Relaxed structures: Ti2GaC

The amount of Cu in Ti2GaC was varied, by putting it in place of one Ga atom in cells of 32 and 16 atoms. In each cell the atoms and the lattice relaxed.

Ti2GaC (P63/mmc), relaxed in LDA (SIESTA):
{"group": "P6_3/mmc", "cell": {"a": 3.026, "c": 13.187}, "sites": [["C", "2a", 0, 0, 0], ["Ga", "2c", "1/3", "2/3", 0.25], ["Ti", "4f", "1/3", "2/3", 0.5859]]}

Cu substituting for Ga in Ti2GaC (P63/mmc), 12.5% Cu, relaxed in r2SCAN (our DFT code):
{"group": "P-6m2", "cell": {"a": 6.12, "c": 13.375}, "sites": [["C", "2h", "1/3", "2/3", 0.2484], ["C", "6n", 0.3328, 0.1664, 0.2502], ["Cu", "1a", 0, 0, 0], ["Ga", "1f", "2/3", "1/3", 0.5], ["Ga", "3j", 0.5071, 0.0141, 0], ["Ga", "3k", 0.1673, 0.3347, 0.5], ["Ti", "2g", 0, 0, 0.3361], ["Ti", "2i", "2/3", "1/3", 0.1653], ["Ti", "6n", 0.0006, 0.5003, 0.3353], ["Ti", "6n", 0.1653, 0.3306, 0.1635]]}

Cu substituting for Ga in Ti2GaC (P63/mmc), 12.5% Cu, relaxed in PBEsol (our DFT code):
{"group": "P-6m2", "cell": {"a": 6.074, "c": 13.31}, "sites": [["C", "2h", "1/3", "2/3", 0.2487], ["C", "6n", 0.3328, 0.1664, 0.2499], ["Cu", "1a", 0, 0, 0], ["Ga", "1f", "2/3", "1/3", 0.5], ["Ga", "3j", 0.5059, 0.0117, 0], ["Ga", "3k", 0.1669, 0.3338, 0.5], ["Ti", "2g", 0, 0, 0.3357], ["Ti", "2i", "2/3", "1/3", 0.1652], ["Ti", "6n", 0.0004, 0.5002, 0.3351], ["Ti", "6n", 0.1657, 0.3315, 0.1637]]}

Cu substituting for Ga in Ti2GaC (P63/mmc), 12.5% Cu, relaxed in r2SCAN+SOC (our DFT code):
{"group": "P-6m2", "cell": {"a": 6.121, "c": 13.369}, "sites": [["C", "2h", "1/3", "2/3", 0.2485], ["C", "6n", 0.3328, 0.1664, 0.2503], ["Cu", "1a", 0, 0, 0], ["Ga", "1f", "2/3", "1/3", 0.5], ["Ga", "3j", 0.507, 0.014, 0], ["Ga", "3k", 0.1674, 0.3348, 0.5], ["Ti", "2g", 0, 0, 0.3362], ["Ti", "2i", "2/3", "1/3", 0.1654], ["Ti", "6n", 0.0006, 0.5003, 0.3354], ["Ti", "6n", 0.1653, 0.3306, 0.1636]]}

Cu substituting for Ga in Ti2GaC (P63/mmc), 12.5% Cu, relaxed in HSE06 (our DFT code):
{"group": "P-6m2", "cell": {"a": 6.088, "c": 13.433}, "sites": [["C", "2h", "1/3", "2/3", 0.2493], ["C", "6n", 0.333, 0.1665, 0.2507], ["Cu", "1a", 0, 0, 0], ["Ga", "1f", "2/3", "1/3", 0.5], ["Ga", "3j", 0.5054, 0.0108, 0], ["Ga", "3k", 0.1671, 0.3341, 0.5], ["Ti", "2g", 0, 0, 0.3355], ["Ti", "2i", "2/3", "1/3", 0.1666], ["Ti", "6n", 0.0002, 0.5001, 0.3348], ["Ti", "6n", 0.1655, 0.3309, 0.1657]]}

Cu substituting for Ga in Ti2GaC (P63/mmc), 25% Cu, relaxed in r2SCAN (our DFT code):
16
Lattice="3.0551 0 0 -1.5276 2.6458 0 0 0 26.586" pbc="T T T"
C 0 0 0.058
Ti 1.528 0.882 1.244
Cu 0 1.764 3.323
Ti 1.528 0.882 5.403
C 0 0 6.588
Ti 0 1.764 7.731
Ga 1.528 0.882 9.932
Ti 0 1.764 12.126
C 0 0 13.273
Ti 1.528 0.882 14.418
Ga 0 1.764 16.616
Ti 1.528 0.882 18.815
C 0 0 19.96
Ti 0 1.764 21.106
Ga 1.528 0.882 23.301
Ti 0 1.764 25.502

Cu substituting for Ga in Ti2GaC (P63/mmc), 25% Cu, relaxed in PBEsol (our DFT code):
16
Lattice="3.0313 0 0 -1.5156 2.6252 0 0 0 26.4544" pbc="T T T"
C 0 0 0.066
Ti 1.516 0.875 1.239
Cu 0 1.75 3.307
Ti 1.516 0.875 5.375
C 0 0 6.547
Ti 0 1.75 7.686
Ga 1.516 0.875 9.878
Ti 0 1.75 12.066
C 0 0 13.205
Ti 1.516 0.875 14.343
Ga 0 1.75 16.534
Ti 1.516 0.875 18.725
C 0 0 19.863
Ti 0 1.75 21.002
Ga 1.516 0.875 23.19
Ti 0 1.75 25.382

Cu substituting for Ga in Ti2GaC (P63/mmc), 25% Cu, relaxed in r2SCAN+SOC (our DFT code):
16
Lattice="3.0551 0 0 -1.5276 2.6458 0 0 0 26.5861" pbc="T T T"
C 0 0 0.059
Ti 1.528 0.882 1.244
Cu 0 1.764 3.323
Ti 1.528 0.882 5.403
C 0 0 6.588
Ti 0 1.764 7.731
Ga 1.528 0.882 9.932
Ti 0 1.764 12.126
C 0 0 13.273
Ti 1.528 0.882 14.418
Ga 0 1.764 16.616
Ti 1.528 0.882 18.815
C 0 0 19.96
Ti 0 1.764 21.106
Ga 1.528 0.882 23.301
Ti 0 1.764 25.502

Cu substituting for Ga in Ti2GaC (P63/mmc), 25% Cu, relaxed in HSE06 (our DFT code):
16
Lattice="3.0386 0 0 -1.5193 2.6315 0 0 0 26.7603" pbc="T T T"
C 0 0 0.015
Ti 1.519 0.877 1.183
Cu 0 1.754 3.345
Ti 1.519 0.877 5.508
C 0 0 6.675
Ti 0 1.754 7.811
Ga 1.519 0.877 10.027
Ti 0 1.754 12.239
C 0 0 13.376
Ti 1.519 0.877 14.512
Ga 0 1.754 16.725
Ti 1.519 0.877 18.939
C 0 0 20.075
Ti 0 1.754 21.212
Ga 1.519 0.877 23.423
Ti 0 1.754 25.639

Cu substituting for Ga in Ti2GaC (P63/mmc), 25% Cu, relaxed in LDA (SIESTA):
16
Lattice="3.0123 0 0 -1.5062 2.6088 0 0 0 26.1886" pbc="T T T"
C 0 0 0.09
Ti 1.506 0.87 1.26
Cu 0 1.739 3.274
Ti 1.506 0.87 5.287
C 0 0 6.457
Ti 0 1.739 7.595
Ga 1.506 0.87 9.763
Ti 0 1.739 11.928
C 0 0 13.064
Ti 1.506 0.87 14.199
Ga 0 1.739 16.368
Ti 1.506 0.87 18.536
C 0 0 19.672
Ti 0 1.739 20.808
Ga 1.506 0.87 22.973
Ti 0 1.739 25.141
